Crystal record: InB2AsSb2 (I-4m2)

InB2AsSb2 was derived from InGa2AsSb2 (I-4m2; itself made from GaSb by substitution) by replacing Ga by B.

Method
We optimised the atoms and lattice with plane-wave LDA in VASP, keeping the symmetry. For comparison we relaxed it with the machine-learned potential PET-MAD-S 1.6.

Computing times, on virtual CPUs of a shared server
Method | k-points | One run
LDA (VASP) | 10×10×10 | 3.8 min on 1 CPU
PET-MAD-S 1.6 | n/a | under 1 s on 1 CPU
One run is the wall time to compute the 6-atom cell from scratch, at fixed geometry with those k-points, plus any analysis of its bands, orbitals and charges, which differs between methods.

An atom moved by 0.8 Å as the cell relaxed, so its bonds may not be those that it was built with. The cell's proportions changed by 60% as it relaxed. A machine-learned potential finds that this structure, once disturbed, distorts and gains at least 40 meV per atom. The density of states is a broadened average over interpolated bands, and can be 20% or more from the value at the Fermi level itself.

Structure
{"space_group": "I-4m2 (No. 119)", "abc_angstrom": [3.337, 3.337, 22.69], "angles": [90, 90, 90], "sites": [["B", "4e", 0, 0, 0.3016], ["As", "2d", 0.5, 0, 0.25], ["In", "2a", 0, 0, 0], ["Sb", "4f", 0, 0.5, 0.1322]]}

Stability
At 0 K, PET-MAD-S 1.6 finds it unstable, with imaginary vibration in a supercell of 24 atoms (down to 78i cm⁻¹). In LDA it is unstable against its elements.

Properties
Property | Method and value
Formation energy (eV/atom) | LDA gives 0.311, PET-MAD-S 1.6 gives 0.234
Volume per atom (Å³) | LDA gives 21.05, PET-MAD-S 1.6 gives 21.97
Bulk modulus (GPa) | PET-MAD-S 1.6 gives 50
Density of states at E_F (states/eV per atom) | LDA gives 0.37

It has no band gap in LDA, and the states at the Fermi level are mainly Sb p and B p.